Relaxed structures: RhBr3

Sheets with different numbers of (001) layers were taken from layered RhBr3, stacked as in the bulk. Each sheet stands free in vacuum, and its atoms and in-plane lattice relaxed.

RhBr3 (C2/m), relaxed in HSE06+D3 (VASP):
{"group": "C2/m", "cell": {"a": 6.303, "b": 10.926, "c": 6.521, "beta": 107.48}, "sites": [["Br", "4i", 0.2172, 0, 0.2249], ["Br", "8j", 0.2452, 0.3239, 0.2235], ["Rh", "4g", 0, 0.1666, 0]]}

RhBr3 (C2/m), relaxed in rVV10 (our DFT code):
{"group": "C2/m", "cell": {"a": 6.4, "b": 11.089, "c": 6.307, "beta": 108.29}, "sites": [["Br", "4i", 0.2259, 0, 0.2409], ["Br", "8j", 0.2469, 0.3261, 0.2378], ["Rh", "4g", 0, 0.1665, 0]]}

RhBr3 (C2/m), relaxed in r2SCAN+D3(BJ) (our DFT code):
{"group": "C2/m", "cell": {"a": 6.308, "b": 10.926, "c": 6.362, "beta": 108.09}, "sites": [["Br", "4i", 0.2224, 0, 0.2337], ["Br", "8j", 0.247, 0.3251, 0.2314], ["Rh", "4g", 0, 0.1666, 0]]}

A sheet of RhBr3 (C2/m), 1 layer, relaxed in HSE06+D3 (VASP):
8
Lattice="6.3066 0 0 -3.1533 5.4617 0 0 0 15.8853" pbc="T T F"
Br 0.927 0 6.544
Br 4.266 1.928 6.544
Br 1.113 3.534 6.544
Rh 0 1.821 7.943
Rh 3.153 3.641 7.943
Br 5.38 0 9.342
Br 2.04 1.928 9.342
Br -1.113 3.534 9.342

A sheet of RhBr3 (C2/m), 1 layer, relaxed in rVV10 (our DFT code):
8
Lattice="6.3937 0 0 -3.1968 5.537 0 0 0 15.8853" pbc="T T F"
Br 0.966 0 6.507
Br 4.312 1.932 6.507
Br 1.115 3.605 6.507
Rh 0 1.846 7.943
Rh 3.197 3.691 7.943
Br 5.428 0 9.379
Br 2.081 1.932 9.379
Br -1.115 3.605 9.379

A sheet of RhBr3 (C2/m), 1 layer, relaxed in r2SCAN+D3(BJ) (our DFT code):
8
Lattice="6.3112 0 0 -3.1556 5.4657 0 0 0 15.8853" pbc="T T F"
Br 0.942 0 6.535
Br 4.263 1.917 6.535
Br 1.107 3.548 6.535
Rh 0 1.822 7.943
Rh 3.156 3.644 7.943
Br 5.369 0 9.351
Br 2.049 1.917 9.351
Br -1.107 3.548 9.351

A sheet of RhBr3 (C2/m), 2 layers, relaxed in HSE06+D3 (VASP):
16
Lattice="6.305 0 0 -3.1525 5.4607 0 0 0 21.8736" pbc="T T F"
Br 0.919 0 6.401
Br 4.256 1.928 6.402
Br 1.103 3.533 6.402
Rh -0.008 1.82 7.8
Rh 3.144 3.641 7.8
Br 5.368 0 9.199
Br 2.034 1.924 9.193
Br -1.118 3.537 9.193
Br 2.888 0 12.674
Br -0.084 1.924 12.681
Br 3.069 3.537 12.681
Rh 1.959 1.82 14.073
Rh -1.194 3.641 14.073
Br 1.032 0 15.473
Br 4 1.928 15.472
Br 0.847 3.533 15.472

A sheet of RhBr3 (C2/m), 2 layers, relaxed in rVV10 (our DFT code):
16
Lattice="6.3966 0 0 -3.1983 5.5403 0 0 0 21.8736" pbc="T T F"
Br 0.96 0 6.495
Br 4.307 1.934 6.497
Br 1.109 3.606 6.497
Rh -0.005 1.846 7.932
Rh 3.194 3.694 7.932
Br 5.422 0 9.374
Br 2.082 1.926 9.358
Br -1.116 3.614 9.358
Br 2.953 0 12.5
Br -0.103 1.926 12.515
Br 3.095 3.614 12.515
Rh 1.983 1.846 13.941
Rh -1.215 3.694 13.941
Br 1.019 0 15.379
Br 4.069 1.934 15.376
Br 0.87 3.606 15.376

A sheet of RhBr3 (C2/m), 2 layers, relaxed in r2SCAN+D3(BJ) (our DFT code):
16
Lattice="6.3094 0 0 -3.1547 5.4643 0 0 0 21.8736" pbc="T T F"
Br 0.933 0 6.495
Br 4.251 1.916 6.496
Br 1.096 3.548 6.496
Rh -0.008 1.821 7.904
Rh 3.147 3.643 7.904
Br 5.36 0 9.316
Br 2.043 1.913 9.305
Br -1.112 3.552 9.305
Br 2.902 0 12.557
Br -0.091 1.913 12.569
Br 3.064 3.552 12.569
Rh 1.96 1.821 13.97
Rh -1.195 3.643 13.97
Br 1.019 0 15.379
Br 4.01 1.916 15.377
Br 0.856 3.548 15.377

A sheet of RhBr3 (C2/m), 3 layers, relaxed in HSE06+D3 (VASP):
24
Lattice="6.3031 0 0 -3.1515 5.4592 0 0 0 27.8619" pbc="T T F"
Br 0.91 0 6.27
Br 4.246 1.927 6.271
Br 1.094 3.532 6.271
Rh -0.017 1.82 7.669
Rh 3.135 3.64 7.669
Br 5.357 0 9.068
Br 2.025 1.923 9.061
Br -1.126 3.536 9.061
Br 2.879 0 12.532
Br -0.093 1.923 12.54
Br 3.059 3.536 12.54
Rh 1.95 1.819 13.931
Rh -1.202 3.64 13.931
Br 1.021 0 15.33
Br 3.993 1.923 15.322
Br 0.841 3.536 15.322
Br 4.845 0 18.794
Br 1.875 1.923 18.8
Br -1.277 3.536 18.8
Rh 3.916 1.82 20.193
Rh 0.765 3.64 20.193
Br 2.99 0 21.592
Br -0.346 1.927 21.591
Br 2.806 3.532 21.591

A sheet of RhBr3 (C2/m), 3 layers, relaxed in rVV10 (our DFT code):
24
Lattice="6.3989 0 0 -3.1994 5.5428 0 0 0 27.8619" pbc="T T F"
Br 0.956 0 6.504
Br 4.305 1.935 6.506
Br 1.105 3.608 6.506
Rh -0.008 1.847 7.94
Rh 3.191 3.696 7.94
Br 5.421 0 9.382
Br 2.079 1.927 9.365
Br -1.12 3.616 9.365
Br 2.948 0 12.489
Br -0.111 1.927 12.507
Br 3.088 3.616 12.507
Rh 1.98 1.846 13.931
Rh -1.22 3.696 13.931
Br 1.011 0 15.373
Br 4.07 1.927 15.355
Br 0.871 3.616 15.355
Br 4.937 0 18.48
Br 1.88 1.927 18.497
Br -1.32 3.616 18.497
Rh 3.967 1.847 19.921
Rh 0.768 3.696 19.921
Br 3.003 0 21.358
Br -0.346 1.935 21.356
Br 2.854 3.608 21.356

A sheet of RhBr3 (C2/m), 3 layers, relaxed in r2SCAN+D3(BJ) (our DFT code):
24
Lattice="6.3085 0 0 -3.1543 5.4638 0 0 0 27.8619" pbc="T T F"
Br 0.928 0 6.478
Br 4.245 1.916 6.48
Br 1.091 3.548 6.48
Rh -0.013 1.821 7.887
Rh 3.141 3.643 7.887
Br 5.354 0 9.299
Br 2.037 1.912 9.287
Br -1.117 3.552 9.287
Br 2.893 0 12.519
Br -0.101 1.912 12.533
Br 3.053 3.552 12.533
Rh 1.952 1.821 13.931
Rh -1.203 3.643 13.931
Br 1.01 0 15.343
Br 4.004 1.912 15.329
Br 0.85 3.552 15.329
Br 4.858 0 18.563
Br 1.866 1.912 18.575
Br -1.288 3.552 18.575
Rh 3.917 1.821 19.975
Rh 0.762 3.643 19.975
Br 2.976 0 21.383
Br -0.342 1.916 21.382
Br 2.813 3.548 21.382

A sheet of RhBr3 (C2/m), 4 layers, relaxed in HSE06+D3 (VASP):
32
Lattice="6.3038 0 0 -3.1519 5.4599 0 0 0 33.8503" pbc="T T F"
Br 0.905 0 6.144
Br 4.241 1.927 6.145
Br 1.089 3.533 6.145
Rh -0.022 1.82 7.543
Rh 3.13 3.64 7.543
Br 5.353 0 8.942
Br 2.02 1.923 8.936
Br -1.132 3.537 8.936
Br 2.871 0 12.402
Br -0.101 1.923 12.409
Br 3.051 3.537 12.409
Rh 1.942 1.82 13.801
Rh -1.209 3.64 13.801
Br 1.014 0 15.2
Br 3.985 1.923 15.192
Br 0.834 3.537 15.192
Br 4.837 0 18.65
Br 1.865 1.923 18.658
Br -1.287 3.537 18.658
Rh 3.908 1.82 20.05
Rh 0.756 3.64 20.05
Br 2.979 0 21.449
Br -0.353 1.923 21.441
Br 2.799 3.537 21.441
Br 0.497 0 24.908
Br 3.83 1.923 24.915
Br 0.678 3.537 24.915
Rh -0.432 1.82 26.307
Rh 2.72 3.64 26.307
Br 4.945 0 27.707
Br 1.609 1.927 27.705
Br -1.543 3.533 27.705

A sheet of RhBr3 (C2/m), 4 layers, relaxed in rVV10 (our DFT code):
32
Lattice="6.3999 0 0 -3.2 5.544 0 0 0 33.8503" pbc="T T F"
Br 0.956 0 6.513
Br 4.305 1.936 6.516
Br 1.105 3.608 6.516
Rh -0.009 1.847 7.95
Rh 3.191 3.697 7.95
Br 5.422 0 9.391
Br 2.079 1.928 9.374
Br -1.121 3.616 9.374
Br 2.945 0 12.495
Br -0.114 1.928 12.513
Br 3.086 3.616 12.513
Rh 1.977 1.847 13.936
Rh -1.223 3.697 13.936
Br 1.008 0 15.379
Br 4.068 1.927 15.359
Br 0.868 3.617 15.359
Br 4.932 0 18.472
Br 1.872 1.927 18.491
Br -1.328 3.617 18.491
Rh 3.963 1.847 19.914
Rh 0.763 3.697 19.914
Br -0.346 1.928 21.337
Br 2.854 3.616 21.337
Br 2.994 0 21.356
Br 0.518 0 24.46
Br 3.861 1.928 24.476
Br 0.661 3.616 24.476
Rh -0.451 1.847 25.901
Rh 2.749 3.697 25.901
Br 4.984 0 27.337
Br 1.635 1.936 27.335
Br -1.565 3.608 27.335

A sheet of RhBr3 (C2/m), 4 layers, relaxed in r2SCAN+D3(BJ) (our DFT code):
32
Lattice="6.3094 0 0 -3.1547 5.4648 0 0 0 33.8503" pbc="T T F"
Br 0.927 0 6.486
Br 4.244 1.917 6.488
Br 1.09 3.548 6.488
Rh -0.014 1.821 7.894
Rh 3.14 3.644 7.894
Br 5.353 0 9.305
Br 2.036 1.912 9.292
Br -1.118 3.553 9.292
Br 2.889 0 12.508
Br -0.106 1.912 12.522
Br 3.049 3.553 12.522
Rh 1.947 1.821 13.919
Rh -1.207 3.644 13.919
Br 1.006 0 15.331
Br 4.001 1.912 15.316
Br 0.846 3.553 15.316
Br 4.85 0 18.52
Br 1.855 1.912 18.535
Br -1.3 3.553 18.535
Rh 3.908 1.821 19.931
Rh 0.754 3.644 19.931
Br 2.967 0 21.342
Br -0.348 1.912 21.328
Br 2.807 3.553 21.328
Br 0.502 0 24.545
Br 3.819 1.912 24.558
Br 0.665 3.553 24.558
Rh -0.439 1.821 25.956
Rh 2.715 3.644 25.956
Br 4.929 0 27.364
Br 1.611 1.917 27.362
Br -1.543 3.548 27.362
